Relaxed structures: FeSi2

In FeSi2, every Fe atom was replaced by Co, Ni or W. Each began in the structure of FeSi2, and the atoms and the lattice relaxed within its symmetry.

CoSi2 (P4/mmm), spin-polarized, relaxed in PBEsol (VASP):
{"group": "P4/mmm", "cell": {"a": 2.696, "c": 5.084}, "sites": [["Co", "1a", 0, 0, 0], ["Si", "2h", 0.5, 0.5, 0.2712]]}

NiSi2 (P4/mmm), unstable to distortion according to a learned potential, relaxed in PBEsol (VASP):
{"group": "P4/mmm", "cell": {"a": 2.735, "c": 5.19}, "sites": [["Ni", "1a", 0, 0, 0], ["Si", "2h", 0.5, 0.5, 0.2745]]}

WSi2 (P4/mmm), unstable to distortion according to a learned potential, relaxed in PBEsol (VASP):
{"group": "P4/mmm", "cell": {"a": 2.992, "c": 5.261}, "sites": [["Si", "2h", 0.5, 0.5, 0.2778], ["W", "1a", 0, 0, 0]]}

WSi2 (P4/mmm), held on the lattice of FeSi2, relaxed in PBEsol (VASP):
{"group": "P4/mmm", "cell": {"a": 2.678, "c": 5.109}, "sites": [["Si", "2h", 0.5, 0.5, 0.2941], ["W", "1a", 0, 0, 0]]}
